Crystal record: TaCoRuAl5 (Pmm2)

TaCoRuAl5 was modelled from TaNbNiAl5 (Pmm2; itself made from TaAl3 by substitution) by replacing Nb by Co, then replacing Ni by Ru.

Method
Our DFT code relaxed the cell in r2SCAN, with our DFT code's soft PAW datasets, plane waves to 500 eV, Gaussian smearing of 0.1 eV. A copy was also relaxed with PBEsol (our DFT code) and the machine-learned potential MACE-MPA-0.

Computing times, on virtual CPUs of a shared AMD EPYC server
Method | k-points | One run
r2SCAN (our DFT code) | 11×10×5 | 81 s on 1 CPU
PBEsol (our DFT code) | 11×10×5 | 52 s on 1 CPU
r2SCAN+rVV10 (our DFT code) | 11×10×5 | 53 s on 1 CPU
MACE-MPA-0 | n/a | under 1 s on 1 CPU
One run is the wall time to compute the 8-atom cell from scratch, at fixed geometry with those k-points, plus any analysis of its bands, orbitals and charges, which differs between methods.

The cell's proportions changed by 28% as it relaxed. The properties listed below are for a state with no moment on Co. The density of states is a broadened average over interpolated bands, and can be 20% or more from the value at the Fermi level itself.

Structure
The crystal is orthorhombic (Pmm2). Its primitive cell in JSON:
{"lattice_angstrom": [[3.094, 0.0, 0.0], [0.0, 4.1163, 0.0], [0.0, 0.0, 8.8999]], "species": ["Al", "Al", "Al", "Al", "Al", "Ru", "Co", "Ta"], "fractional": [[0.0, 0.0, 0.4558], [0.5, 0.0, 0.2122], [0.5, 0.5, 0.0258], [0.0, 0.5, 0.7818], [0.5, 0.0, 0.7563], [0.0, 0.5, 0.2521], [0.0, 0.0, 0.9832], [0.5, 0.5, 0.5329]]}

Properties
Method | Formation energy (eV/atom) | Volume per atom (Å³) | Bulk modulus (GPa) | Density of states at E_F (states/eV per atom)
r2SCAN | −0.355 | 14.17 | 161 | 0.25
PBEsol | −0.343 | 14.12 | 158 | 0.28
MACE-MPA-0 | −0.336 | 14.38 | 162 | n/a

It has no band gap in r2SCAN. RPA@r2SCAN in the program VASP has no result, as it didn't converge within the allowed steps.

Stability
At 0 K, PBEsol finds no imaginary vibration at the zone centre, though MACE-MPA-0 finds it unstable, with imaginary vibration in a supercell of 64 atoms (down to 57i cm⁻¹).